Crystal record: TlNiPO4 (C2/c)

The starting structure is that of TlCuPO4 (C2/c), with Cu replaced by Ni.

Method
VASP relaxed the atoms and the lattice in PBE+U, with PBE PAW potentials (O, P, Ni_pv, Tl_d), a 520 eV cutoff, Gaussian smearing of 0.05 eV, U = 6.2 eV on Ni d and 5×5×1 k-points along the computed cell's own vectors. r2SCAN was run once at that geometry, with no U, from the same starting spins. The spins are collinear and spin–orbit coupling is left out, so no moment has an orbital part. An atom's moment is the part within a sphere round it, so the atoms' moments needn't add up to the cell's. In a test, such moments on V to Ni lay typically 0.2 to 0.4 μB from measured ordered moments. In a test, a search of spin orders like the one below ended with antiparallel spins for three in four known antiferromagnets, and with parallel ones for seven in eight ferromagnets.

Computing times, on virtual CPUs of a shared Intel Xeon server
Method | k-points | Work | Runs | Total CPU time
PBE+U (VASP) | 5×5×1 | 1 cell of 28 atoms, relaxed | 6 | 4 h
r2SCAN (VASP) | 5×5×1 | 1 cell of 28 atoms, fixed geometry | 1 | 80 min
A total includes any relaxation, mostly from another method's geometry, and further runs for band edges, spin states, other properties or references, whose cells and meshes can differ.

The atoms moved far, or the cell changed much in shape, as it relaxed. So its bonds may not be those of the starting structure. The PBE+U formation energy is against the pure elements, each relaxed by the same method but with no U on Ni. It includes the fitted corrections of Wang et al. (2021) that the Materials Project uses: −0.687 eV for each O and −2.541 eV for each Ni. In a test on known compounds, such values lay typically 0.05 eV per atom from measured enthalpies, and over 0.18 in one case of ten. It doesn't show whether the crystal is stable against other compounds.

Structure
The crystal is monoclinic (C2/c). Its 28-atom cell in JSON:
{"lattice_angstrom": [[3.155, -3.7421, 0.2355], [3.155, 3.7421, 0.2355], [-0.1283, 0.0, 18.008]], "species": ["O", "O", "O", "O", "O", "O", "O", "O", "O", "O", "O", "O", "O", "O", "O", "O", "P", "P", "P", "P", "Ni", "Ni", "Ni", "Ni", "Tl", "Tl", "Tl", "Tl"], "fractional": [[0.0374, 0.4015, 0.7078], [0.5985, 0.9626, 0.7922], [0.9626, 0.5985, 0.2922], [0.4015, 0.0374, 0.2078], [0.8083, 0.4505, 0.4293], [0.5495, 0.1917, 0.0707], [0.1917, 0.5495, 0.5707], [0.4505, 0.8083, 0.9293], [0.5379, 0.5472, 0.6715], [0.4528, 0.4621, 0.8285], [0.4621, 0.4528, 0.3285], [0.5472, 0.5379, 0.1715], [0.1839, 0.9004, 0.6715], [0.0996, 0.8161, 0.8285], [0.8161, 0.0996, 0.3285], [0.9004, 0.1839, 0.1715], [0.2439, 0.6076, 0.6519], [0.3924, 0.7561, 0.8481], [0.7561, 0.3924, 0.3481], [0.6076, 0.2439, 0.1519], [0.3155, 0.1801, 0.7505], [0.8199, 0.6845, 0.7495], [0.6845, 0.8199, 0.2495], [0.1801, 0.3155, 0.2505], [0.7438, 0.1933, 0.5675], [0.8067, 0.2562, 0.9325], [0.2562, 0.8067, 0.4325], [0.1933, 0.7438, 0.0675]]}

Spin moments in μB, in the same order of atoms:
PBE+U: 0.00 0.00 0.00 0.00 0.00 0.00 0.00 0.00 0.00 0.00 0.00 0.00 0.00 0.00 0.00 0.00 0.00 0.00 0.00 0.00 1.79 −1.79 1.79 −1.79 0.00 0.00 0.00 0.00
r2SCAN: 0.00 0.00 0.00 0.00 0.00 0.00 0.00 0.00 0.01 −0.01 0.01 −0.01 −0.01 0.01 −0.01 0.01 0.00 0.00 0.00 0.00 1.68 −1.68 1.68 −1.68 0.00 0.00 0.00 0.00

Results
Net spin moment of the 28-atom cell: PBE+U gives 0.00 μB, r2SCAN gives 0.00 μB
Formation energy: PBE+U gives −2.020 eV/atom
Volume: PBE+U gives 15.19 Å³ per atom

In PBE+U the state given has antiparallel spins that cancel, and a gap at the computed k-points. Its spins started with sizes of 3 μB on Ni. The crystal was first relaxed from a start with parallel spins, and two other patterns of signs were then tried at that geometry. The lower lay 4 meV per atom of Ni below the first state, so it was relaxed in its turn and is the one given. The first had parallel spins, with a net moment of 8.00 μB for this cell. So small a difference leaves the true order open. The relaxation kept the symmetry of the atoms and their starting spins. Any distortions of under 0.02 Å were then averaged out.